Relaxed structures: SnGeS2

In SnGeS2, every S atom was replaced by O, Se or Te. Each began in the structure of SnGeS2, and the atoms and the lattice relaxed within its symmetry.

SnGeSe2 (Pmn21), held on the lattice of SnGeS2, relaxed in rev-vdW-DF2 (VASP):
{"group": "Pmn2_1", "cell": {"a": 3.85, "b": 10.893, "c": 4.325}, "sites": [["Ge", "2a", 0, 0.6286, 0.1112], ["Se", "2a", 0, 0.3967, 0.0044], ["Se", "2a", 0, 0.8906, 0.4667], ["Sn", "2a", 0, 0.1443, 0.4176]]}
